Computed properties of KSrBi (P4/nmm)

KSrBi was derived from KSrSb (P4/nmm) by replacing Sb by Bi.

HSE06: hybrid DFT (VASP), gave the structure
r2SCAN: meta-GGA DFT (VASP), relaxed for itself
PET-OMAD-S+D3(BJ): machine-learned potential, relaxed for itself
LAK: meta-GGA DFT (VASP), relaxed for itself

Computing times, on virtual CPUs of a shared Intel Xeon server
Method | k-points | One run
HSE06 (VASP) | 3×3×2 | 12 min on 2 CPUs
r2SCAN (VASP) | 5×5×3 | 3.4 min on 1 CPU
LAK (VASP) | 5×5×3 | 3.9 min on 1 CPU
TASK (VASP) | 5×5×3 | 12 min on 1 CPU
DD-RSH-CAM (VASP) | 3×3×2 | 2.4 min on 6 CPUs
HSE06+BSE (VASP) | 5×5×4 | 28 min on 16 CPUs
PET-OMAD-S+D3(BJ) | n/a | under 1 s on 1 CPU
One run is the wall time to compute the 6-atom cell from scratch, at fixed geometry with those k-points, plus any analysis of its bands, orbitals and charges, which differs between methods. One run of DD-RSH-CAM (VASP) leaves out the run for its permittivity. Semilocal runs correct the energies, forces and stresses of HSE06 (VASP) for a coarse k-mesh, and a single run's time leaves them out. The time of a method with +BSE in its name includes its semilocal bands and screening, but not the run whose gap it borrows.

Spin-orbit coupling is left out of the properties listed below, though the crystal holds Bi. Optical values are for the mean permittivity over polarisations, from direct transitions, broadened by 0.1 eV or more, and lack excitons, local fields and phonons. They have a k-mesh of their own (10×10×6), which can leave them a few per cent off. For HSE06 they come from its own bands, often on a coarser mesh. The onset of absorption is not the band gap. In tests on known crystals, it was typically 23% too low in PBEsol and 8% too low in r2SCAN, but 9% too high with the hybrid HSE06. In tests on transparent crystals, the index at 589 nm was typically 11% too high in PBEsol and 6% too high in r2SCAN, and 3 or 4% off with the hybrid HSE06. The HSE06 k-mesh is coarse, which can put its gap about 0.05 eV off.

Band gap (eV): HSE06 gives 1.15, r2SCAN gives 1.13, LAK gives 0.81
Formation energy (eV/atom): HSE06 gives −0.772, r2SCAN gives −0.846, PET-OMAD-S+D3(BJ) gives −0.675, LAK gives −0.711
Volume per atom (Å³): HSE06 gives 46.35, r2SCAN gives 46.12, PET-OMAD-S+D3(BJ) gives 41.38, LAK gives 47.29
Onset of strong absorption (10 per μm), in eV: HSE06 gives 2.19, r2SCAN gives 2.03, LAK gives 1.82
Reflectance at 589 nm (%): HSE06 gives 27.3, r2SCAN gives 29.4, LAK gives 33.2
Refractive index at 589 nm: HSE06 gives 3.13, r2SCAN gives 3.27, LAK gives 3.53

In HSE06 the conduction edge is mainly Bi s. TASK in the program VASP disagrees on the band gap, giving 2.59 eV.

At 0 K, PBEsol in the program VASP finds no imaginary vibration at the zone centre, though PET-OMAD-S+D3(BJ) finds a vibration that is very soft or unstable.

The crystal is tetragonal (P4/nmm). Its primitive cell in fractional coordinates:
a, b, c = 5.694, 5.694, 8.577 Å; α, β, γ = 90°, 90°, 90°
K 0.5 0 0.375
K 0 0.5 0.625
Sr 0 0 0
Sr 0.5 0.5 0
Bi 0.5 0 0.7882
Bi 0 0.5 0.2118